Relaxed structures: WPt2Cu

In WPt2Cu, every W atom was replaced by Nb or Ta. Each began in the structure of WPt2Cu, and the atoms and the lattice relaxed within its symmetry.

WPt2Cu (Pmmm), relaxed in HISS+SOC:
{"group": "Pmmm", "cell": {"a": 2.739, "b": 3.836, "c": 5.419}, "sites": [["Cu", "1c", 0, 0, 0.5], ["Pt", "2t", 0.5, 0.5, 0.249], ["W", "1a", 0, 0, 0]]}

NbPt2Cu (Pmmm), relaxed in PBEsol:
{"group": "Pmmm", "cell": {"a": 2.787, "b": 3.808, "c": 5.519}, "sites": [["Cu", "1c", 0, 0, 0.5], ["Nb", "1a", 0, 0, 0], ["Pt", "2t", 0.5, 0.5, 0.2581]]}

NbPt2Cu (Pmmm), relaxed in HISS+SOC:
{"group": "Pmmm", "cell": {"a": 2.772, "b": 3.812, "c": 5.555}, "sites": [["Cu", "1c", 0, 0, 0.5], ["Nb", "1a", 0, 0, 0], ["Pt", "2t", 0.5, 0.5, 0.2581]]}

NbPt2Cu (Pmmm), relaxed in HSE06:
{"group": "Pmmm", "cell": {"a": 2.787, "b": 3.817, "c": 5.572}, "sites": [["Cu", "1c", 0, 0, 0.5], ["Nb", "1a", 0, 0, 0], ["Pt", "2t", 0.5, 0.5, 0.2579]]}

TaPt2Cu (Pmmm), relaxed in PBEsol:
{"group": "Pmmm", "cell": {"a": 2.79, "b": 3.803, "c": 5.521}, "sites": [["Cu", "1c", 0, 0, 0.5], ["Pt", "2t", 0.5, 0.5, 0.2577], ["Ta", "1a", 0, 0, 0]]}

TaPt2Cu (Pmmm), relaxed in HISS+SOC:
{"group": "Pmmm", "cell": {"a": 2.786, "b": 3.796, "c": 5.556}, "sites": [["Cu", "1c", 0, 0, 0.5], ["Pt", "2t", 0.5, 0.5, 0.2571], ["Ta", "1a", 0, 0, 0]]}

TaPt2Cu (Pmmm), relaxed in HSE06:
{"group": "Pmmm", "cell": {"a": 2.812, "b": 3.79, "c": 5.575}, "sites": [["Cu", "1c", 0, 0, 0.5], ["Pt", "2t", 0.5, 0.5, 0.2568], ["Ta", "1a", 0, 0, 0]]}

NbPt2Cu (Pmmm), held on the lattice of WPt2Cu, relaxed in r2SCAN:
{"group": "Pmmm", "cell": {"a": 2.752, "b": 3.867, "c": 5.42}, "sites": [["Cu", "1c", 0, 0, 0.5], ["Nb", "1a", 0, 0, 0], ["Pt", "2t", 0.5, 0.5, 0.2581]]}

NbPt2Cu (Pmmm), held on the lattice of WPt2Cu, relaxed in PBEsol:
{"group": "Pmmm", "cell": {"a": 2.741, "b": 3.851, "c": 5.39}, "sites": [["Cu", "1c", 0, 0, 0.5], ["Nb", "1a", 0, 0, 0], ["Pt", "2t", 0.5, 0.5, 0.2575]]}

NbPt2Cu (Pmmm), held on the lattice of WPt2Cu, relaxed in HISS+SOC:
{"group": "Pmmm", "cell": {"a": 2.739, "b": 3.836, "c": 5.42}, "sites": [["Cu", "1c", 0, 0, 0.5], ["Nb", "1a", 0, 0, 0], ["Pt", "2t", 0.5, 0.5, 0.2582]]}

NbPt2Cu (Pmmm), held on the lattice of WPt2Cu, relaxed in HSE06:
{"group": "Pmmm", "cell": {"a": 2.755, "b": 3.842, "c": 5.432}, "sites": [["Cu", "1c", 0, 0, 0.5], ["Nb", "1a", 0, 0, 0], ["Pt", "2t", 0.5, 0.5, 0.2578]]}
